Relaxed structures: InGa2AlP4

In InGa2AlP4 at 1.5 GPa, every In atom was replaced by Y or Tl. Each began in the structure of InGa2AlP4, and the atoms and the lattice relaxed at 1.5 GPa within its symmetry.

InGa2AlP4 (Cm), at 1.5 GPa, relaxed in PBEsol (VASP):
{"group": "Cm", "cell": {"a": 12.968, "b": 3.903, "c": 6.754, "beta": 100.02}, "sites": [["Al", "2a", 0.4999, 0, 0.4995], ["Ga", "2a", 0.2476, 0, 0.7449], ["Ga", "2a", 0.2524, 0.5, 0.2551], ["In", "2a", 0.0009, 0, 0.001], ["P", "2a", 0.185, 0.5, 0.5614], ["P", "2a", 0.198, 0, 0.0663], ["P", "2a", 0.4303, 0, 0.7939], ["P", "2a", 0.436, 0.5, 0.3279]]}

YGa2AlP4 (Cm), at 1.5 GPa, relaxed in PBEsol (VASP):
{"group": "Cm", "cell": {"a": 13.379, "b": 3.918, "c": 6.83, "beta": 98.96}, "sites": [["Al", "2a", 0.4985, 0, 0.4991], ["Ga", "2a", 0.2434, 0, 0.7429], ["Ga", "2a", 0.2575, 0.5, 0.2634], ["P", "2a", 0.1803, 0.5, 0.5618], ["P", "2a", 0.2088, 0, 0.075], ["P", "2a", 0.4198, 0, 0.78], ["P", "2a", 0.4354, 0.5, 0.3333], ["Y", "2a", 0.0062, 0, 0.9945]]}

TlGa2AlP4 (Cm), at 1.5 GPa, relaxed in PBEsol (VASP):
{"group": "Cm", "cell": {"a": 13.033, "b": 3.92, "c": 6.778, "beta": 100.0}, "sites": [["Al", "2a", 0.0001, 0.5, 0.4989], ["Ga", "2a", 0.2469, 0, 0.7436], ["Ga", "2a", 0.2528, 0.5, 0.2564], ["P", "2a", 0.1843, 0.5, 0.5612], ["P", "2a", 0.2008, 0, 0.0674], ["P", "2a", 0.4282, 0, 0.7886], ["P", "2a", 0.4354, 0.5, 0.3322], ["Tl", "2a", 0.0016, 0, 0.0017]]}
